Hexagonal Hf2FeCo3 from first principles

This crystal was derived from Hf2MnCo3 (P63/mmc) by replacing Mn by Fe.

We optimised the atoms and lattice with plane-wave r2SCAN in our DFT code, keeping the symmetry. We then ran the hybrid HSE06 (our DFT code) on the result. For comparison we relaxed it with PBEsol (VASP) and the machine-learned potential PET-OMat-S.

Computing times, on virtual CPUs of a shared Intel Xeon server
Method | k-points | One run
r2SCAN (our DFT code) | 7×7×4 | 4.1 min on 1 CPU
r2SCAN (GPAW) | 7×7×4 | not given
PBEsol (VASP) | 7×7×4 | not given
r2SCAN (our DFT code, second run) | 7×7×4 | 2 min on 1 CPU
HSE06 (our DFT code) | 7×7×4 | 1.9 min on 16 CPUs
HISS (our DFT code) | 7×7×4 | 2.3 min on 16 CPUs
PET-OMat-S | n/a | under 1 s on 1 CPU
PBEsol+DMFT (w2dynamics) | 8×8×4 | not given
One run is the wall time to compute the 12-atom cell from scratch, at fixed geometry with those k-points, plus any analysis of its bands, orbitals and charges, which differs between methods. DMFT's k-points and times are for primitive cells, which can have fewer atoms, and one run covers its bands and all the iterations of its loop.

r2SCAN tends to overstate a metal's moments. HSE06 tends to make a metal's bands too wide and its moments too large, so a GGA is often nearer to measurement. The density of states is a broadened average over interpolated bands, and can be 20% or more from the value at the Fermi level itself. The spins were started parallel, and another order may lie lower.

data_Hf2FeCo3
_symmetry_space_group_name_H-M 'P63/mmc'
_symmetry_Int_Tables_number 194
_cell_length_a 4.982
_cell_length_b 4.982
_cell_length_c 7.77
_cell_angle_alpha 90
_cell_angle_beta 90
_cell_angle_gamma 120
loop_
_atom_site_label
_atom_site_fract_x
_atom_site_fract_y
_atom_site_fract_z
Fe1 0 0 0
Co1 0.3382 0.1691 0.25
Hf1 0.3333 0.6667 0.0568

Property | r2SCAN | HSE06 | PBEsol | PET-OMat-S
Formation energy (eV/atom) | −0.277 | n/a | −0.398 | −0.363
Spin moment per atom (μB) | 0.87 | 1.10 | 0.33 | n/a
Volume per atom (Å³) | 13.92 | n/a | 13.01 | 13.65
Bulk modulus (GPa) | n/a | n/a | n/a | 148
Density of states within 0.4 eV of E_F (states/eV per atom) | 0.92 | 0.46 | 1.23 | n/a

It has no band gap in r2SCAN. It has none in HSE06 or HISS either. Dynamical mean-field theory (PBEsol+DMFT in w2dynamics; U = 7.3 eV and J = 0.88 eV on Co d; U = 6.6 eV and J = 0.82 eV on Fe d) describes the paramagnet at 600 K. Such results depend on U and J. The paramagnet is a metal whose quasiparticles are damped, so its mass enhancement is rough. It has a mass enhancement of 1.9 and unscreened d moments of up to 1.1 μB.

At 0 K, PET-OMat-S finds no imaginary vibration in a supercell of 48 atoms.